Zr4NbGa3 (I4/mmm)

This crystal was derived from Ti4NbGa3 (I4/mmm) by replacing Ti by Zr.

Method
Structure relaxed by r2SCAN in the program VASP. Relaxed separately: PBEsol (VASP), the machine-learned potential MACE-MPA-0 and SG4 (VASP).

Computing times, on virtual CPUs of a shared Intel Xeon server
Method | k-points | One run
r2SCAN (VASP) | 8×8×8 | 5.5 min on 2 CPUs
PBEsol (VASP) | 8×8×8 | 3.2 min on 1 CPU
SG4 (VASP) | 8×8×8 | 4.2 min on 1 CPU
MACE-MPA-0 | n/a | under 1 s on 1 CPU
One run is the wall time to compute the 8-atom cell from scratch, at fixed geometry with those k-points, plus any analysis of its bands, orbitals and charges, which differs between methods.

Optical values are for the mean permittivity over polarisations, from direct transitions, broadened by 0.1 eV or more, and lack excitons, local fields and phonons. They have a k-mesh of their own (12×12×12), which can leave them a few per cent off. Free electrons have Gaussian fillings of 0.2 eV here, and an assumed damping of 0.1 eV. In tests on known metals, the reflectance of orange or red light was typically 5 points off, but up to 30 in coloured ones such as copper and gold. In tests on known crystals, the index and extinction at 193 nm were typically 0.1 off, and at times 0.6. SG4 is a GGA for solids, built on the semiclassical atom's expansion to fourth order. The density of states is a broadened average over interpolated bands, and can be 20% or more from the value at the Fermi level itself.

Properties
Property | Method and value
Formation energy (eV/atom) | r2SCAN gives −0.473, PBEsol gives −0.456, MACE-MPA-0 gives −0.398, SG4 gives −0.473
Volume per atom (Å³) | r2SCAN gives 19.12, PBEsol gives 18.57, MACE-MPA-0 gives 19.21, SG4 gives 18.62
Reflectance at 589 nm (%) | r2SCAN gives 58.6, PBEsol gives 61.9, SG4 gives 61.6
Refractive index at 589 nm | r2SCAN gives 4.24, PBEsol gives 4.30, SG4 gives 4.31
Extinction coefficient at 193 nm | r2SCAN gives 2.28, PBEsol gives 2.29, SG4 gives 2.27
Density of states at E_F (states/eV per atom) | r2SCAN gives 0.36, PBEsol gives 0.38, SG4 gives 0.38

It has no band gap in r2SCAN, and the states at the Fermi level are mainly Zr d.

Stability
At 0 K, MACE-MPA-0 finds almost no stiffness against one strain.

Structure
The crystal is tetragonal (I4/mmm). Its primitive cell in POSCAR format:
Zr4NbGa3
1.0
0 -4.7216 0
-4.7216 0 0
2.3608 -2.3608 -6.8609
Zr Ga Nb
4 3 1
Direct
0.6249 0.8751 0.7502
0.3751 0.1249 0.2498
0.1249 0.3751 0.7502
0.8751 0.6249 0.2498
0.5 0.5 0
0.242 0.758 0.5161
0.758 0.242 0.4839
0 0 0